Relaxed structures: WMoS4

In WMoS4, one S atom in 16 (next to 3 W) was replaced by As or Se. All runs used one cell of 24 atoms, in which the atoms and the lattice relaxed.

Se substituting for S (next to 3 W) in WMoS4 (P-6m2), 1 in 16, relaxed in PBE+D3(BJ) (GPAW):
{"group": "P3m1", "cell": {"a": 6.316, "c": 12.151}, "sites": [["Mo", "1a", 0, 0, 0.4993], ["Mo", "3d", 0.0002, 0.5001, 0.499], ["S", "1a", 0, 0, 0.1299], ["S", "1b", "1/3", "2/3", 0.3704], ["S", "1b", "1/3", "2/3", 0.6279], ["S", "3d", 0.0005, 0.5002, 0.132], ["S", "3d", 0.3331, 0.1665, 0.3705], ["S", "3d", 0.3342, 0.1671, 0.6276], ["S", "3d", 0.5, 0, 0.8726], ["Se", "1a", 0, 0, 0.8591], ["W", "1b", "1/3", "2/3", 0.0021], ["W", "3d", 0.3356, 0.1678, 0.0022]]}
